Relaxed structures: MoTiSe3Te

A uniaxial stress strained MoTiSe3Te along [100]. Positive strain is tensile. Indices refer to the conventional cell of the ordered crystal (P21/m). The atoms and the rest of the lattice relaxed, so that the only stress is the imposed one.

MoTiSe3Te (P21/m), relaxed in rev-vdW-DF2 (Quantum ESPRESSO):
{"group": "P2_1/m", "cell": {"a": 6.21, "b": 3.443, "c": 12.488, "beta": 90.18}, "sites": [["Mo", "2e", 0.1776, 0.75, 0.5085], ["Se", "2e", 0.0826, 0.25, 0.6476], ["Se", "2e", 0.0833, 0.25, 0.1235], ["Se", "2e", 0.4212, 0.25, 0.8751], ["Te", "2e", 0.4279, 0.25, 0.3785], ["Ti", "2e", 0.2496, 0.75, 0.9985]]}

MoTiSe3Te (P21/m), -1% uniaxial strain along [100], relaxed in rev-vdW-DF2 (Quantum ESPRESSO) (doubtful):
{"group": "P2_1/m", "cell": {"a": 6.148, "b": 3.452, "c": 12.546, "beta": 90.06}, "sites": [["Mo", "2e", 0.1777, 0.25, 0.4913], ["Se", "2e", 0.0818, 0.75, 0.3527], ["Se", "2e", 0.0829, 0.75, 0.8766], ["Se", "2e", 0.4212, 0.75, 0.1247], ["Te", "2e", 0.4277, 0.75, 0.6217], ["Ti", "2e", 0.2497, 0.25, 0.0014]]}

MoTiSe3Te (P21/m), -0.5% uniaxial strain along [100], relaxed in rev-vdW-DF2 (Quantum ESPRESSO) (doubtful):
{"group": "P2_1/m", "cell": {"a": 6.179, "b": 3.447, "c": 12.524, "beta": 90.08}, "sites": [["Mo", "2e", 0.1776, 0.75, 0.5086], ["Se", "2e", 0.0822, 0.25, 0.6474], ["Se", "2e", 0.0832, 0.25, 0.1234], ["Se", "2e", 0.4211, 0.25, 0.8753], ["Te", "2e", 0.4278, 0.25, 0.3784], ["Ti", "2e", 0.2497, 0.75, 0.9985]]}

MoTiSe3Te (P21/m), +0.5% uniaxial strain along [100], relaxed in rev-vdW-DF2 (Quantum ESPRESSO):
{"group": "P2_1/m", "cell": {"a": 6.241, "b": 3.439, "c": 12.464, "beta": 90.29}, "sites": [["Mo", "2e", 0.1775, 0.75, 0.5083], ["Se", "2e", 0.083, 0.25, 0.6477], ["Se", "2e", 0.0834, 0.25, 0.1236], ["Se", "2e", 0.4213, 0.25, 0.8751], ["Te", "2e", 0.4281, 0.25, 0.3785], ["Ti", "2e", 0.2496, 0.75, 0.9984]]}

MoTiSe3Te (P21/m), +1% uniaxial strain along [100], relaxed in rev-vdW-DF2 (Quantum ESPRESSO):
{"group": "P2_1/m", "cell": {"a": 6.272, "b": 3.434, "c": 12.434, "beta": 90.4}, "sites": [["Mo", "2e", 0.1774, 0.75, 0.5082], ["Se", "2e", 0.0833, 0.25, 0.6479], ["Se", "2e", 0.0836, 0.25, 0.1237], ["Se", "2e", 0.4213, 0.25, 0.875], ["Te", "2e", 0.4282, 0.25, 0.3786], ["Ti", "2e", 0.2496, 0.75, 0.9983]]}

MoTiSe3Te (P21/m), +1% uniaxial strain along [100], other dimensions held, relaxed in rev-vdW-DF2 (Quantum ESPRESSO) (doubtful):
{"group": "P2_1/m", "cell": {"a": 6.273, "b": 3.444, "c": 12.479, "beta": 90.18}, "sites": [["Mo", "2e", 0.1773, 0.75, 0.5082], ["Se", "2e", 0.0825, 0.25, 0.6473], ["Se", "2e", 0.0828, 0.25, 0.1231], ["Se", "2e", 0.4219, 0.25, 0.8756], ["Te", "2e", 0.4288, 0.25, 0.3791], ["Ti", "2e", 0.2496, 0.75, 0.9984]]}
